Relaxed structures from a DFT study of interstitial W in As2Se3 (C2/m)

They can include metastable forms and reference structures, such as a clean host or a free molecule. Learned potentials proposed many of the starting structures, and made any amorphous part.

A periodic cell (As20Se30W, net moment 2 μB), relaxed in r2SCAN+rVV10 with forces of up to 0.14 eV/Å left:
51
Lattice="-0.8078 0 9.4708 6.8407 -9.333 0.0162 6.8407 9.333 0.0162" pbc="T T T"
Se 5.054 -1.852 0.101
Se 5.092 -5.452 0.213
Se 5.003 1.818 0.311
Se 5.171 5.502 0.281
Se 11.82 0.029 0.527
As 9.617 3.836 1.005
As 2.612 1.85 1.167
As 2.766 -1.698 1.317
As 9.431 -0.07 1.251
As 9.683 -3.802 1.42
Se 7.291 -3.859 2.591
Se 6.852 -0.332 2.558
Se 7.041 -7.347 2.739
Se 7.096 7.55 2.806
Se 7.026 3.44 2.907
Se 4.189 -3.39 3.016
Se 3.407 0.063 3.127
Se 10.276 -1.812 3.223
Se 3.563 3.72 3.167
Se 9.972 1.666 3.372
W 9.439 4.191 3.536
As 7.995 -1.978 3.996
As 1.133 0.13 4.034
As 8.2 -5.637 4.126
As 7.612 1.446 4.064
As 7.872 5.893 4.513
As 4.556 -5.821 5.044
As 4.708 -2.082 5.033
As 5.143 5.641 5.391
As 4.944 1.855 5.497
As 11.899 0.046 5.675
Se 2.439 -1.963 6.032
Se 9.25 3.639 6.13
Se 2.646 1.907 6.157
Se 5.63 -3.921 6.317
Se 9.582 -3.661 6.354
Se 9.588 -0.009 6.43
Se 5.866 3.763 6.79
Se 5.913 7.435 6.908
Se 5.815 0.179 7.024
Se 5.961 -7.723 7.27
As 3.305 -3.72 7.86
As 10.195 -1.946 8.14
As 3.384 3.848 8.118
As 3.585 0.099 8.156
As 10.499 1.72 8.296
Se 7.872 5.593 9.046
Se 7.882 -1.916 9.122
Se 7.881 -5.504 9.162
Se 0.946 -0.014 9.244
Se 7.822 1.988 9.302

A periodic cell (As20Se30W, charge +5, net moment 1 μB), relaxed in r2SCAN+rVV10 with forces of up to 0.16 eV/Å left:
51
Lattice="-0.8078 0 9.4708 6.8407 -9.333 0.0162 6.8407 9.333 0.0162" pbc="T T T"
Se 5.05 -5.716 0.327
Se 11.853 -0.014 0.274
Se 5.054 5.689 0.318
Se 5.011 -1.859 0.384
Se 5.015 1.837 0.379
As 2.791 -2.23 1.233
As 2.795 2.202 1.231
As 9.484 -3.578 1.314
As 9.478 -0.013 1.305
As 9.482 3.549 1.318
W 1.478 -0.014 1.87
Se 7.005 -3.679 2.524
Se 6.999 3.651 2.526
Se 7.019 -0.014 2.62
Se 6.842 -7.575 2.774
Se 6.841 7.552 2.781
Se 3.309 -3.677 3.125
Se 3.315 3.647 3.124
Se 10.189 -1.917 3.234
Se 10.186 1.892 3.23
Se 3.391 -0.015 3.382
As 7.849 -5.586 3.88
As 7.843 5.557 3.882
As 7.909 -1.878 4.002
As 7.905 1.85 4.002
As 1.72 -0.015 5.127
As 4.921 -5.627 5.425
As 11.696 -0.012 5.357
As 4.912 5.607 5.419
As 4.972 -1.898 5.552
As 4.967 1.87 5.551
Se 9.505 -3.801 6.303
Se 2.629 -1.948 6.311
Se 9.463 -0.011 6.28
Se 2.627 1.922 6.311
Se 9.509 3.777 6.303
Se 5.812 -7.498 6.773
Se 5.808 7.473 6.771
Se 5.863 -3.767 6.868
Se 5.857 3.742 6.862
Se 5.791 -0.015 7.013
As 10.204 -1.797 8.13
As 10.206 1.768 8.131
As 3.428 -4.03 8.208
As 3.433 4 8.203
As 3.386 -0.014 8.31
Se 0.754 -0.017 8.957
Se 7.866 -5.565 9.137
Se 7.865 5.539 9.134
Se 7.835 -1.839 9.16
Se 7.836 1.809 9.161

A periodic cell (As40Se60W, charge -2), relaxed in r2SCAN+rVV10:
101
Lattice="-13.6814 0 -0.0324 -6.0329 9.333 -9.487 -6.0329 -9.333 -9.487" pbc="T T T"
Se -13.86 -0.011 -18.692
As -16.233 -0.042 -17.697
Se -18.651 -0.005 -16.262
Se -11.768 1.829 -16.304
Se -11.876 -1.86 -16.165
Se -15.428 -1.856 -15.809
Se -22.286 -0.01 -15.787
Se -15.412 1.897 -15.755
As -10.838 0.067 -14.861
As -17.67 1.884 -14.921
As -10.875 -3.728 -14.838
As -17.643 -1.872 -14.847
As -11.764 4.111 -14.684
As -14.128 -3.737 -13.686
As -14.138 0.051 -13.683
As -20.913 -1.856 -13.615
As -20.997 1.874 -13.638
As -14.429 3.756 -13.636
Se -16.34 -3.73 -12.76
Se -9.469 -5.591 -12.651
Se -16.351 0.007 -12.713
Se -9.461 -1.869 -12.641
Se -9.531 1.867 -12.647
Se -16.645 3.716 -12.556
Se -13.112 -5.638 -12.315
Se -19.889 -3.741 -12.268
Se -13.098 -1.834 -12.324
Se -19.927 -0.012 -12.265
Se -13.209 1.945 -12.301
Se -20.141 3.776 -12.318
Se -13.455 5.593 -12.159
Se -10.032 5.599 -12.197
As -15.465 -5.684 -10.883
As -15.446 -1.794 -10.878
As -8.654 3.739 -10.852
As -15.792 5.597 -10.866
As -8.647 7.466 -10.853
As -8.705 -7.492 -10.832
As -8.614 -3.741 -10.794
As -8.696 0.014 -10.822
As -15.591 1.877 -10.804
Se -11.043 -7.451 -9.819
Se -17.818 -5.583 -9.825
Se -10.979 -3.737 -9.816
Se -17.797 -1.895 -9.84
Se -11.034 -0.016 -9.83
Se -17.939 1.781 -9.786
Se -11.137 3.683 -9.706
Se -18.1 5.605 -9.679
Se -11.147 7.53 -9.699
Se -14.448 -3.733 -9.42
Se -14.651 -7.482 -9.292
Se -14.637 0.016 -9.282
Se -7.77 -5.63 -9.22
Se -7.764 -1.847 -9.215
Se -7.826 1.884 -9.177
Se -14.783 3.752 -9.196
Se -7.875 5.608 -9.224
Se -14.787 7.455 -9.208
As -16.666 -3.728 -8.289
As -17.133 -7.459 -8.224
As -10.13 -5.61 -8.208
As -10.133 -1.853 -8.211
As -17.125 -0.007 -8.223
As -10.19 1.916 -8.208
As -17.089 3.753 -8.159
As -10.25 5.606 -8.233
As -17.093 7.457 -8.155
Se -5.728 -3.748 -7.103
Se -12.566 -5.638 -6.927
Se -12.57 -1.824 -6.929
Se -5.747 0.067 -6.854
Se -12.621 1.875 -6.772
Se -5.843 3.752 -6.687
Se -12.641 5.601 -6.715
Se -16.287 5.598 -6.371
Se -16.032 -5.488 -6.306
Se -9.444 -3.727 -6.282
Se -16.052 -1.976 -6.317
Se -9.379 -0.023 -6.279
Se -16.26 1.873 -6.31
Se -9.39 3.723 -6.326
As -11.771 -3.723 -5.488
As -11.641 -0.01 -5.439
As -4.826 1.807 -5.399
As -11.607 3.745 -5.362
As -5.725 -2.232 -5.226
W -3.757 -3.733 -5.064
As -14.841 -3.751 -4.77
As -14.978 -0.017 -4.159
As -8.111 1.807 -4.192
As -8.382 -1.903 -4.145
As -14.891 3.716 -4.138
Se -3.511 -0.001 -3.165
Se -10.328 1.863 -3.231
Se -10.615 -1.872 -3.072
Se -14.102 -1.888 -2.819
Se -7.184 -0.08 -2.802
Se -13.91 1.871 -2.789
As -9.573 -0.022 -1.323
Se -11.927 0.08 -0.285

A periodic cell (As40Se60W, charge +6), relaxed in r2SCAN+rVV10:
101
Lattice="-13.6814 0 -0.0324 -6.0329 9.333 -9.487 -6.0329 -9.333 -9.487" pbc="T T T"
Se -13.951 -0.121 -18.727
As -16.317 0.004 -17.644
W -24.24 0.011 -17.17
Se -12.099 1.587 -16.407
Se -18.679 0.017 -16.266
Se -11.965 -1.8 -16.111
Se -15.476 -1.848 -15.771
Se -15.447 1.84 -15.781
Se -22.302 0.014 -15.644
As -10.898 -3.75 -15.036
As -17.705 -1.836 -14.858
As -17.695 1.866 -14.883
As -10.616 4.036 -14.689
As -10.293 -0.002 -13.827
As -14.03 -3.68 -13.604
As -14.012 -0.004 -13.619
As -14.034 3.68 -13.649
As -20.718 1.85 -13.47
As -20.705 -1.859 -13.446
Se -9.57 5.507 -12.952
Se -16.283 -3.695 -12.667
Se -16.258 0.015 -12.675
Se -16.269 3.717 -12.675
Se -9.454 -5.545 -12.576
Se -9.377 -1.918 -12.613
Se -9.371 1.897 -12.61
Se -13.08 5.555 -12.261
Se -13.106 -5.565 -12.23
Se -13.06 -1.842 -12.184
Se -13.027 1.853 -12.243
Se -19.879 3.772 -12.206
Se -19.836 -3.73 -12.137
Se -19.798 0.009 -12.064
As -15.483 -5.461 -10.914
As -15.466 5.445 -10.935
As -8.778 -7.455 -10.824
As -15.465 -1.789 -10.825
As -15.448 1.812 -10.844
As -8.847 7.494 -10.72
As -8.654 -3.817 -10.568
As -8.632 -0.018 -10.516
As -8.68 3.747 -10.468
Se -17.884 -5.564 -9.875
Se -17.824 1.86 -9.893
Se -17.857 5.557 -9.902
Se -11.093 -7.446 -9.772
Se -17.851 -1.81 -9.845
Se -11.014 -3.745 -9.719
Se -11.016 -0.006 -9.707
Se -11.052 3.731 -9.691
Se -11.157 7.462 -9.713
Se -14.673 -7.455 -9.214
Se -14.647 -3.688 -9.204
Se -14.613 0.018 -9.181
Se -14.616 3.719 -9.213
Se -14.659 7.475 -9.207
Se -7.801 -5.63 -9.119
Se -7.86 5.625 -9.084
Se -7.79 -1.858 -9.012
Se -7.81 1.899 -9.035
As -16.878 -7.114 -8.321
As -16.976 -3.564 -8.25
As -16.961 3.608 -8.275
As -16.857 7.105 -8.333
As -16.977 0.035 -8.224
As -10.207 -5.633 -8.106
As -10.198 -1.88 -8.063
As -10.266 1.856 -8.029
As -10.26 5.625 -8.048
Se -5.796 3.716 -6.877
Se -12.594 -5.594 -6.791
Se -5.762 0.073 -6.792
Se -12.595 -1.874 -6.736
Se -12.598 1.861 -6.716
Se -12.634 5.602 -6.73
Se -5.729 -3.64 -6.62
Se -16.168 -5.65 -6.461
Se -16.182 -1.834 -6.407
Se -16.219 1.926 -6.351
Se -16.263 5.672 -6.441
Se -9.376 -3.745 -6.264
Se -9.394 0.003 -6.256
Se -9.406 3.745 -6.241
As -11.627 -3.739 -5.36
As -4.74 -1.728 -5.385
As -4.812 1.932 -5.43
As -11.624 -0.023 -5.307
As -11.642 3.744 -5.308
As -14.855 -3.788 -4.208
As -8.062 -1.914 -4.168
As -8.096 1.91 -4.157
As -14.974 -0.008 -4.137
As -14.883 3.74 -4.047
Se -10.277 -1.894 -3.223
Se -3.514 0.027 -3.151
Se -10.299 1.897 -3.207
Se -14.005 -1.95 -2.812
Se -13.921 1.842 -2.754
Se -7.211 -0.003 -2.633
As -9.486 -0.018 -1.435
Se -12.129 -0.041 -0.56

A periodic cell (As40Se60W, charge +4), relaxed in r2SCAN+rVV10:
101
Lattice="-13.6814 0 -0.0324 -6.0329 9.333 -9.487 -6.0329 -9.333 -9.487" pbc="T T T"
Se -13.9 0.007 -18.51
As -16.299 0.026 -17.552
Se -11.872 1.826 -16.362
Se -11.838 -1.864 -16.231
Se -18.7 0.008 -16.191
Se -22.299 0.055 -15.817
Se -15.487 1.9 -15.754
Se -15.474 -1.867 -15.735
As -10.997 3.763 -15.083
As -10.881 -3.765 -14.887
As -10.88 0.03 -14.887
As -17.707 -1.869 -14.785
As -17.732 1.889 -14.829
As -14.141 -3.754 -13.685
As -14.137 0.02 -13.691
As -21.023 -1.868 -13.632
As -20.987 1.901 -13.564
As -14.084 3.777 -13.63
Se -16.363 -3.756 -12.712
Se -9.581 -1.865 -12.67
Se -16.357 0.023 -12.712
Se -16.323 3.753 -12.658
Se -9.537 -5.672 -12.624
Se -9.526 1.943 -12.621
Se -9.459 5.541 -12.584
Se -13.124 -5.622 -12.266
Se -20.03 -3.755 -12.253
Se -13.201 -1.87 -12.253
Se -20.021 0.014 -12.254
Se -13.123 1.892 -12.267
Se -13.096 5.618 -12.215
Se -19.915 3.74 -12.139
As -15.611 -1.869 -10.994
As -15.483 -5.727 -10.907
As -15.483 1.991 -10.913
As -8.832 -3.735 -10.826
As -8.827 -0.007 -10.822
As -15.507 5.658 -10.823
As -8.722 -7.372 -10.568
As -8.722 3.63 -10.581
As -8.688 7.469 -10.519
Se -18.168 -1.87 -10.16
Se -17.883 -5.609 -9.881
Se -17.882 1.876 -9.886
Se -11.154 -3.744 -9.792
Se -11.148 0.012 -9.796
Se -17.888 5.636 -9.834
Se -11.086 -7.455 -9.725
Se -11.082 3.725 -9.735
Se -11.066 7.471 -9.714
Se -14.662 -7.485 -9.21
Se -14.664 -3.735 -9.238
Se -7.95 -1.869 -9.212
Se -14.666 0.004 -9.239
Se -14.661 3.756 -9.215
Se -14.663 7.467 -9.166
Se -7.886 -5.547 -9.117
Se -7.883 1.817 -9.117
Se -7.869 5.603 -9.025
As -16.856 -3.997 -8.351
As -16.858 0.267 -8.355
As -17.025 -7.564 -8.257
As -17.022 3.838 -8.264
As -10.279 -1.865 -8.205
As -17.021 7.468 -8.185
As -10.284 -5.546 -8.109
As -10.278 1.822 -8.112
As -10.261 5.583 -8.076
W -18.216 -1.866 -7.746
Se -5.841 3.78 -6.879
Se -12.685 -5.584 -6.76
Se -6.005 -3.602 -6.767
Se -12.74 -1.864 -6.755
Se -6.003 -0.127 -6.763
Se -12.689 1.858 -6.772
Se -12.672 5.599 -6.708
Se -16.363 1.75 -6.453
Se -16.359 -5.479 -6.445
Se -9.479 -3.7 -6.293
Se -9.481 -0.024 -6.293
Se -9.458 3.705 -6.271
Se -16.267 5.547 -6.332
Se -16.391 -1.863 -6.114
As -4.966 1.846 -5.595
As -11.724 -3.701 -5.384
As -11.729 -0.021 -5.392
As -11.706 3.717 -5.351
As -4.346 -1.864 -4.292
As -8.043 -1.862 -4.14
As -8.058 1.828 -4.145
As -14.966 3.696 -4.077
As -14.762 -3.722 -3.957
As -14.765 -0.003 -3.955
Se -10.281 -1.862 -3.178
Se -10.295 1.852 -3.166
Se -3.428 0.066 -3.098
Se -7.064 -0.012 -2.732
Se -13.834 -1.863 -2.581
Se -13.886 1.865 -2.648
As -9.475 -0.053 -1.332
Se -11.855 -0.028 -0.344

A periodic cell (As40Se60W, charge +2), relaxed in r2SCAN+rVV10:
101
Lattice="-13.6814 0 -0.0324 -6.0329 9.333 -9.487 -6.0329 -9.333 -9.487" pbc="T T T"
Se -13.838 0.003 -18.594
As -16.172 0.028 -17.615
Se -11.953 -2.224 -16.509
Se -18.647 0.015 -16.261
Se -11.826 1.943 -16.032
Se -15.417 1.892 -15.82
Se -15.406 -1.833 -15.738
Se -22.244 0.038 -15.62
As -11.003 -3.834 -14.995
As -17.676 1.891 -14.875
As -10.847 3.87 -14.922
As -17.658 -1.81 -14.849
As -10.785 0.052 -14.719
As -20.916 -2.221 -13.884
As -20.564 1.902 -13.734
As -14.052 -3.739 -13.569
As -14.176 -0.013 -13.627
As -14.152 3.734 -13.575
W -8.869 0.551 -12.997
Se -9.438 -1.989 -12.824
Se -16.316 -3.74 -12.687
Se -16.406 -0.012 -12.658
Se -16.401 3.745 -12.67
Se -9.505 -5.645 -12.598
Se -9.482 5.678 -12.604
Se -10.165 2.352 -12.497
Se -19.92 -3.879 -12.36
Se -20.07 -0.171 -12.448
Se -13.125 -5.629 -12.178
Se -13.098 -1.843 -12.245
Se -13.256 1.847 -12.167
Se -13.097 5.571 -12.214
Se -20.025 3.778 -12.092
As -15.649 1.857 -10.864
As -8.709 -7.486 -10.762
As -15.531 -5.599 -10.798
As -8.719 -3.793 -10.76
As -15.565 -1.864 -10.809
As -8.737 3.875 -10.701
As -15.511 5.612 -10.749
As -8.697 7.509 -10.735
As -8.937 0.161 -10.46
Se -17.907 -1.919 -9.873
Se -17.907 5.608 -9.859
Se -11.025 -7.475 -9.786
Se -17.909 -5.636 -9.793
Se -11.039 -3.711 -9.791
Se -17.993 1.816 -9.845
Se -11.034 7.485 -9.796
Se -11.203 0.023 -9.657
Se -11.154 3.821 -9.626
Se -7.866 -1.674 -9.323
Se -14.723 -7.47 -9.153
Se -14.67 -3.738 -9.211
Se -14.736 0.001 -9.204
Se -14.732 3.686 -9.159
Se -14.698 7.451 -9.191
Se -7.821 -5.556 -9.132
Se -7.91 1.919 -9.126
Se -7.822 5.537 -9.122
As -17.078 -0.016 -8.251
As -17.057 -7.389 -8.205
As -17.002 -3.702 -8.195
As -17.045 3.627 -8.195
As -17.295 7.362 -8.238
As -10.164 -5.607 -8.149
As -10.29 -1.87 -8.065
As -10.252 5.662 -8.125
As -10.322 2.012 -7.972
Se -5.825 -3.632 -6.852
Se -12.618 -5.587 -6.775
Se -5.853 -0.035 -6.764
Se -5.883 3.548 -6.764
Se -12.564 -1.862 -6.745
Se -12.599 5.64 -6.731
Se -12.599 1.9 -6.607
Se -16.262 -1.865 -6.354
Se -16.293 1.811 -6.394
Se -16.331 5.481 -6.358
Se -16.233 -5.581 -6.345
Se -9.39 -3.724 -6.31
Se -9.408 3.755 -6.285
Se -9.369 0.012 -6.243
As -11.627 -3.751 -5.365
As -4.839 -1.863 -5.416
As -4.86 1.783 -5.392
As -11.52 0.043 -5.189
As -11.599 3.798 -5.234
As -14.892 -3.718 -4.065
As -8.049 -1.868 -4.091
As -14.86 -0.037 -4.081
As -8.081 1.832 -4.113
As -14.942 3.592 -4.148
Se -10.294 -1.892 -3.18
Se -10.349 1.861 -3.246
Se -3.421 -0.014 -3.086
Se -13.853 -1.864 -2.734
Se -7.089 -0.001 -2.717
Se -13.869 1.818 -2.749
As -9.553 -0.088 -1.241
Se -11.929 -0.028 -0.319

A periodic cell (As40Se60W), relaxed in r2SCAN+rVV10:
101
Lattice="-13.6814 0 -0.0324 -6.0329 9.333 -9.487 -6.0329 -9.333 -9.487" pbc="T T T"
Se -13.954 0.028 -18.64
As -16.286 -0.059 -17.757
Se -18.885 -0.334 -16.387
Se -11.814 -1.893 -16.257
Se -11.87 1.915 -16.189
Se -15.514 -1.86 -15.882
Se -22.329 0.001 -15.78
Se -15.67 1.663 -15.63
As -17.769 -1.976 -14.957
As -10.904 0.01 -14.889
As -18.028 1.479 -14.92
As -10.786 -3.728 -14.834
As -10.755 3.73 -14.803
As -14.398 3.605 -13.828
As -21.033 -1.819 -13.746
As -14.006 -3.724 -13.562
As -20.973 1.909 -13.64
As -13.88 -0.05 -13.413
Se -16.576 3.609 -12.806
Se -9.511 -5.568 -12.688
Se -9.536 1.92 -12.702
Se -9.447 5.646 -12.677
Se -9.529 -1.834 -12.645
Se -16.18 -0.117 -12.571
Se -13.274 5.51 -12.568
Se -16.266 -3.735 -12.536
Se -19.986 -3.678 -12.374
Se -12.99 -5.468 -12.193
Se -12.974 -1.988 -12.175
Se -20.014 0.044 -12.227
Se -19.972 3.735 -12.211
Se -12.942 1.553 -11.873
As -8.645 -7.424 -10.86
As -8.635 -3.578 -10.921
As -8.748 3.779 -10.882
As -15.566 5.563 -10.926
As -8.746 7.467 -10.85
As -15.523 -1.888 -10.797
As -8.627 0.065 -10.808
As -15.252 1.746 -10.769
As -15.491 -5.533 -10.75
Se -11.086 3.75 -9.872
Se -17.916 5.604 -9.859
Se -11.09 7.463 -9.902
Se -17.819 -5.588 -9.812
Se -10.987 -3.656 -9.8
Se -17.814 -1.867 -9.824
Se -17.877 1.874 -9.78
Se -11.069 -7.244 -9.731
Se -11.071 -0.038 -9.744
Se -7.74 -1.746 -9.293
Se -14.638 3.796 -9.288
Se -14.667 7.376 -9.307
Se -7.759 -5.554 -9.232
Se -7.842 1.918 -9.195
Se -7.878 5.616 -9.199
Se -14.689 -7.596 -9.115
Se -14.553 -3.824 -9.096
Se -14.644 0.056 -9.091
As -10.048 -5.454 -8.431
As -17.029 3.686 -8.286
As -17.051 7.504 -8.317
As -17.067 -7.526 -8.234
As -17.039 0.041 -8.213
As -10.188 1.949 -8.241
As -10.179 5.586 -8.219
As -16.864 -3.749 -8.091
As -10.117 -1.67 -8.141
Se -5.618 -3.724 -6.769
Se -5.751 3.765 -6.756
Se -12.694 5.499 -6.773
Se -12.474 -1.761 -6.696
Se -5.769 -0.016 -6.717
Se -12.642 1.931 -6.749
Se -12.671 -5.919 -6.624
Se -8.751 -3.367 -6.438
Se -9.336 0.143 -6.366
Se -9.392 3.781 -6.377
Se -16.181 -5.612 -6.311
Se -16.141 -1.847 -6.331
Se -16.232 1.882 -6.328
Se -16.164 5.62 -6.212
W -10.22 -5.115 -5.939
As -4.703 -1.863 -5.356
As -11.556 0.123 -5.364
As -4.788 1.889 -5.375
As -11.62 3.724 -5.4
As -11.807 -3.49 -4.927
As -8.165 -1.972 -4.333
As -15.006 3.822 -4.296
As -14.768 -3.698 -4.142
As -14.892 0.038 -4.104
As -7.825 1.905 -3.955
Se -10.394 -1.911 -3.43
Se -3.469 0.048 -3.172
Se -10.138 1.911 -3.216
Se -13.92 -1.813 -2.7
Se -13.958 1.903 -2.735
Se -6.908 0.322 -2.369
As -9.246 0.081 -1.343
Se -11.878 -0.006 -0.31

A periodic cell (As40Se60W, charge -2), relaxed in r2SCAN+rVV10:
101
Lattice="-13.6814 0 -0.0324 -6.0329 9.333 -9.487 -6.0329 -9.333 -9.487" pbc="T T T"
Se -13.863 -0.009 -18.694
As -16.226 -0.043 -17.691
Se -11.764 1.809 -16.287
Se -11.863 -1.871 -16.17
Se -18.646 0.001 -16.246
Se -15.417 -1.855 -15.813
Se -22.276 -0.013 -15.791
Se -15.397 1.889 -15.754
As -17.661 1.876 -14.906
As -10.879 -3.735 -14.838
As -17.63 -1.871 -14.83
As -10.835 0.053 -14.848
As -11.766 4.099 -14.713
As -14.136 -3.733 -13.701
As -14.152 0.057 -13.695
As -21.021 1.881 -13.662
As -20.922 -1.849 -13.636
As -14.424 3.764 -13.647
Se -16.358 -3.732 -12.774
Se -9.473 -5.585 -12.656
Se -9.47 -1.878 -12.658
Se -16.369 0.007 -12.724
Se -9.551 1.873 -12.661
Se -16.654 3.728 -12.565
Se -13.114 -5.629 -12.341
Se -19.891 -3.735 -12.288
Se -13.115 -1.839 -12.338
Se -19.934 -0.006 -12.293
Se -13.217 1.941 -12.307
Se -20.147 3.768 -12.328
Se -13.459 5.602 -12.171
Se -10.048 5.6 -12.204
As -15.464 -5.677 -10.885
As -15.456 -1.787 -10.884
As -15.797 5.602 -10.877
As -8.705 -7.488 -10.842
As -8.61 -3.733 -10.796
As -8.704 0.02 -10.84
As -15.605 1.885 -10.799
As -8.655 3.742 -10.846
As -8.646 7.461 -10.848
Se -11.035 -7.445 -9.824
Se -17.814 -5.579 -9.819
Se -10.974 -3.735 -9.81
Se -17.807 -1.894 -9.814
Se -11.033 -0.021 -9.826
Se -17.947 1.785 -9.769
Se -11.138 3.679 -9.699
Se -18.096 5.603 -9.678
Se -11.148 7.522 -9.695
Se -14.454 -3.733 -9.425
Se -14.647 -7.48 -9.284
Se -14.645 0.018 -9.281
Se -7.769 -5.629 -9.223
Se -7.767 -1.839 -9.221
Se -7.83 1.875 -9.197
Se -14.783 3.751 -9.209
Se -7.867 5.602 -9.23
Se -14.777 7.452 -9.211
As -16.675 -3.725 -8.292
As -17.116 -7.463 -8.21
As -10.127 -5.612 -8.208
As -10.127 -1.853 -8.21
As -17.115 -0.005 -8.197
As -10.185 1.909 -8.2
As -17.085 3.751 -8.157
As -10.256 5.604 -8.234
As -17.085 7.449 -8.157
Se -5.748 -3.731 -7.107
Se -12.56 -5.642 -6.904
Se -12.563 -1.83 -6.904
Se -5.736 0.064 -6.796
Se -12.615 1.868 -6.762
Se -5.834 3.737 -6.684
Se -12.625 5.6 -6.702
Se -16.281 5.598 -6.37
Se -16.034 -5.496 -6.29
Se -9.429 -3.732 -6.269
Se -16.047 -1.975 -6.303
Se -9.364 -0.025 -6.268
Se -16.248 1.879 -6.302
Se -9.382 3.724 -6.326
As -11.755 -3.736 -5.465
As -11.63 -0.009 -5.425
As -4.807 1.818 -5.359
As -11.597 3.735 -5.345
As -5.734 -2.23 -5.221
W -3.762 -3.735 -5.066
As -14.841 -3.747 -4.754
As -8.393 -1.897 -4.158
As -14.982 -0.016 -4.168
As -8.12 1.814 -4.211
As -14.893 3.718 -4.151
Se -3.516 -0.003 -3.177
Se -10.336 1.86 -3.239
Se -10.623 -1.861 -3.076
Se -14.109 -1.894 -2.826
Se -7.186 -0.07 -2.82
Se -13.904 1.875 -2.804
As -9.568 -0.02 -1.312
Se -11.918 0.082 -0.278

A periodic cell (As40Se60W, charge +6), relaxed in r2SCAN+rVV10:
101
Lattice="-13.6814 0 -0.0324 -6.0329 9.333 -9.487 -6.0329 -9.333 -9.487" pbc="T T T"
Se -13.966 -0.101 -18.729
As -16.328 0.004 -17.644
W -24.266 0.008 -17.143
Se -12.067 1.622 -16.35
Se -11.965 -1.846 -16.191
Se -18.688 0.016 -16.245
Se -15.474 -1.845 -15.776
Se -15.443 1.835 -15.798
Se -22.322 0.003 -15.62
As -10.855 -3.751 -15.035
As -17.687 1.858 -14.871
As -17.704 -1.84 -14.841
As -10.616 4.04 -14.688
As -10.302 0.007 -13.801
As -14.022 3.678 -13.672
As -14.063 -3.691 -13.63
As -14.011 -0.009 -13.634
As -20.715 1.849 -13.469
As -20.705 -1.854 -13.445
Se -9.567 5.518 -12.949
Se -16.308 -3.701 -12.663
Se -16.258 0.01 -12.693
Se -16.26 3.713 -12.69
Se -9.478 -5.541 -12.6
Se -9.382 -1.915 -12.608
Se -9.376 1.908 -12.598
Se -13.121 -5.567 -12.255
Se -13.021 1.844 -12.258
Se -13.078 5.562 -12.305
Se -13.056 -1.857 -12.22
Se -19.876 3.774 -12.211
Se -19.855 -3.738 -12.138
Se -19.796 0.008 -12.058
As -15.484 -5.463 -10.914
As -15.443 1.812 -10.854
As -15.446 5.449 -10.948
As -8.807 -7.448 -10.844
As -15.463 -1.789 -10.835
As -8.843 7.498 -10.723
As -8.659 -3.81 -10.567
As -8.628 -0.013 -10.508
As -8.683 3.748 -10.471
Se -17.88 -5.563 -9.851
Se -17.819 1.86 -9.899
Se -17.838 5.561 -9.908
Se -11.118 -7.439 -9.774
Se -17.839 -1.816 -9.843
Se -11.019 -3.731 -9.71
Se -11.008 -0.005 -9.692
Se -11.049 3.721 -9.693
Se -11.157 7.458 -9.724
Se -14.669 -7.459 -9.207
Se -14.638 -3.688 -9.213
Se -14.62 0.015 -9.18
Se -14.614 3.711 -9.224
Se -14.631 7.473 -9.232
Se -7.82 -5.649 -9.136
Se -7.87 5.633 -9.085
Se -7.792 -1.865 -9.009
Se -7.808 1.902 -9.026
As -16.868 -7.117 -8.302
As -16.96 3.609 -8.283
As -16.829 7.12 -8.345
As -16.964 -3.569 -8.242
As -16.976 0.032 -8.221
As -10.219 -5.646 -8.114
As -10.197 -1.89 -8.052
As -10.273 1.859 -8.021
As -10.267 5.632 -8.049
Se -5.783 3.722 -6.854
Se -12.594 -5.596 -6.761
Se -5.765 0.072 -6.772
Se -12.584 -1.88 -6.691
Se -12.592 1.86 -6.685
Se -12.635 5.604 -6.702
Se -5.716 -3.638 -6.636
Se -16.232 5.666 -6.456
Se -16.161 -5.645 -6.443
Se -16.172 -1.824 -6.393
Se -9.356 -3.75 -6.255
Se -16.213 1.926 -6.346
Se -9.379 0.007 -6.233
Se -9.402 3.755 -6.232
As -4.736 -1.738 -5.377
As -4.8 1.92 -5.41
As -11.608 -3.747 -5.328
As -11.605 -0.025 -5.264
As -11.633 3.737 -5.28
As -14.844 -3.774 -4.211
As -8.099 -1.91 -4.223
As -14.991 -0.004 -4.151
As -8.114 1.909 -4.187
As -14.897 3.746 -4.067
Se -10.294 -1.897 -3.228
Se -3.536 0.018 -3.163
Se -10.314 1.898 -3.21
Se -14.006 -1.937 -2.812
Se -13.952 1.849 -2.756
Se -7.22 -0.001 -2.676
As -9.473 -0.011 -1.44
Se -12.146 -0.029 -0.537
